Crystal record: Ni4MnGe3 (Im-3m)

Ni4MnGe3 was modelled from NiAl (Pm-3m) by replacing 75% of the Al by Ge in an ordered pattern, then replacing Al by Mn.

We optimised the atoms and lattice with plane-wave r2SCAN in our DFT code, keeping the symmetry. For comparison we relaxed it with the hybrid HSE06 (our DFT code), PBEsol (our DFT code) and the machine-learned potential PET-OMat-S.

Computing times, on virtual CPUs of a shared AMD EPYC server
Method | k-points | One run
r2SCAN (our DFT code) | 10×10×10 | 92 s on 1 CPU
PBEsol (our DFT code) | 10×10×10 | 50 s on 1 CPU
r2SCAN+SOC (VASP) | 10×10×10 | not given
mBEEF (VASP) | 10×10×10 | not given
r2SCAN+rVV10 (our DFT code) | 10×10×10 | 68 s on 4 CPUs
HSE06 (our DFT code) | 8×8×8 | 36 s on 16 CPUs
PET-OMat-S | n/a | under 1 s on 1 CPU
PBEsol+DMFT (w2dynamics) | 14×14×14 | not given
One run is the wall time to compute the 8-atom cell from scratch, at fixed geometry with those k-points, plus any analysis of its bands, orbitals and charges, which differs between methods. DMFT's k-points and times are for primitive cells, which can have fewer atoms, and one run covers its bands and all the iterations of its loop.

A machine-learned potential finds that this structure, once disturbed, distorts and gains at least 5 meV per atom. r2SCAN tends to overstate a metal's moments. The formation energy's elemental references include antiferromagnetic fcc Mn. HSE06 tends to make a metal's bands too wide and its moments too large, so a GGA is often nearer to measurement. The density of states is a broadened average over interpolated bands, and can be 20% or more from the value at the Fermi level itself. Bulk Ni4MnGe3 was computed with parallel spins. At its relaxed geometry under PBEsol, the lower of two antiparallel starts ends about 125 meV per magnetic atom lower, so the moment, gap and stability given are not the ground state's.

Cubic, Im-3m (No. 229), with a = 5.804 Å
Ge 6b (0, 0, 1/2)
Mn 2a (0, 0, 0)
Ni 8c (1/4, 1/4, 1/4)

Property | r2SCAN | HSE06 | PBEsol | PET-OMat-S
Formation energy (eV/atom) | −0.131 | −0.230 | −0.172 | −0.150
Spin moment per atom (μB) | 0.56 | 0.58 | 0.48 | n/a
Volume per atom (Å³) | 12.22 | 12.31 | 12.02 | 12.55
Bulk modulus (GPa) | n/a | 164 | 171 | 142
Density of states at E_F (states/eV per atom) | 0.39 | 0.24 | 0.59 | n/a
Shear modulus (GPa) | n/a | n/a | 36 | 32
Highest phonon at Γ (cm⁻¹) | 261 | 264 | 258 | 247

It has no band gap in r2SCAN, and the states at the Fermi level are mainly Ni d and Ge p. It has none in HSE06 either. Dynamical mean-field theory (PBEsol+DMFT in w2dynamics; U = 6 eV and J = 0.76 eV on Mn d; U = 8.5 eV and J = 0.93 eV on Ni d) describes the paramagnet at 600 K. Such results depend on U and J. The paramagnet is a bad metal, in which d electrons of Mn scatter too strongly to form quasiparticles, so it has no mass enhancement. It has unscreened d moments of up to 3.5 μB.

At 0 K, PBEsol finds it unstable in this magnetic order, though HSE06 finds no imaginary vibration at the zone centre.